Relaxed structures: La2Rh2Pd

Films of La2Rh2Pd with (100) faces were cut to different thicknesses. Each has the bulk's composition, and bare surfaces. Indices refer to the conventional cell of the ordered crystal (Immm). The in-plane lattice was held at the bulk's, and all atoms relaxed.

La2Rh2Pd (Immm), relaxed in PBEsol:
{"group": "Immm", "cell": {"a": 4.574, "b": 5.608, "c": 8.135}, "sites": [["La", "4i", 0, 0, 0.2952], ["Pd", "2b", 0, 0.5, 0.5], ["Rh", "4g", 0, 0.2571, 0]]}

The (100) surface of La2Rh2Pd (Immm), 4.6 Å film, relaxed in r2SCAN:
10
Lattice="5.7027 0 0 0 8.1768 0 0 0 15.287" pbc="T T F"
Pd 0 0 6.062
La 2.851 1.985 6.367
La 2.851 6.192 6.367
Rh 1.329 4.088 7.077
Rh 4.373 4.088 7.077
Rh 1.522 0 8.21
Rh 4.181 0 8.21
La 0 2.104 8.92
La 0 6.073 8.92
Pd 2.851 4.088 9.225

The (100) surface of La2Rh2Pd (Immm), 4.6 Å film, relaxed in PBEsol:
10
Lattice="5.6083 0 0 0 8.1354 0 0 0 15.287" pbc="T T F"
Pd 0 0 6.117
La 2.804 1.922 6.381
La 2.804 6.213 6.381
Rh 1.314 4.068 7.032
Rh 4.295 4.068 7.032
Rh 1.491 0 8.255
Rh 4.118 0 8.255
La 0 2.145 8.906
La 0 5.99 8.906
Pd 2.804 4.068 9.17

The (100) surface of La2Rh2Pd (Immm), 6.9 Å film, relaxed in r2SCAN:
15
Lattice="5.7027 0 0 0 8.1768 0 0 0 17.5741" pbc="T T F"
La 2.851 1.877 6.34
La 2.851 6.299 6.34
Pd 0 0 6.543
Rh 1.353 4.088 6.601
Rh 4.349 4.088 6.601
Rh 1.579 0 8.787
Rh 4.124 0 8.787
La 0 2.349 8.787
Pd 2.851 4.088 8.787
La 0 5.827 8.787
Pd 0 0 11.031
Rh 1.353 4.088 10.973
Rh 4.349 4.088 10.973
La 2.851 1.877 11.234
La 2.851 6.299 11.234

The (100) surface of La2Rh2Pd (Immm), 6.9 Å film, relaxed in PBEsol:
15
Lattice="5.6083 0 0 0 8.1354 0 0 0 17.5741" pbc="T T F"
La 2.804 1.829 6.409
La 2.804 6.306 6.409
Pd 0 0 6.558
Rh 1.335 4.068 6.615
Rh 4.273 4.068 6.615
Rh 1.529 0 8.787
Rh 4.079 0 8.787
La 0 2.374 8.787
Pd 2.804 4.068 8.787
La 0 5.762 8.787
Pd 0 0 11.016
Rh 1.335 4.068 10.959
Rh 4.273 4.068 10.959
La 2.804 1.829 11.165
La 2.804 6.306 11.165

The (100) surface of La2Rh2Pd (Immm), 9.1 Å film, relaxed in r2SCAN:
20
Lattice="5.7027 0 0 0 8.1768 0 0 0 19.8611" pbc="T T F"
Pd 0 0 6.34
La 2.851 1.905 6.287
La 2.851 6.272 6.287
Rh 1.373 4.088 6.785
Rh 4.33 4.088 6.785
Rh 1.566 0 8.502
Rh 4.137 0 8.502
La 0 2.343 8.783
La 0 5.834 8.783
Pd 2.851 4.088 9.03
Pd 0 0 10.832
La 2.851 1.746 11.078
La 2.851 6.431 11.078
Rh 1.286 4.088 11.359
Rh 4.417 4.088 11.359
Rh 1.478 0 13.076
Rh 4.224 0 13.076
Pd 2.851 4.088 13.521
La 0 2.183 13.574
La 0 5.994 13.574

The (100) surface of La2Rh2Pd (Immm), 9.1 Å film, relaxed in PBEsol:
20
Lattice="5.6083 0 0 0 8.1354 0 0 0 19.8611" pbc="T T F"
Pd 0 0 6.379
La 2.804 1.857 6.364
La 2.804 6.278 6.364
Rh 1.351 4.068 6.792
Rh 4.257 4.068 6.792
Rh 1.517 0 8.543
Rh 4.091 0 8.543
La 0 2.361 8.809
La 0 5.774 8.809
Pd 2.804 4.068 9.016
Pd 0 0 10.845
La 2.804 1.707 11.052
La 2.804 6.429 11.052
Rh 1.287 4.068 11.318
Rh 4.321 4.068 11.318
Rh 1.453 0 13.069
Rh 4.155 0 13.069
La 0 2.21 13.497
Pd 2.804 4.068 13.482
La 0 5.925 13.497
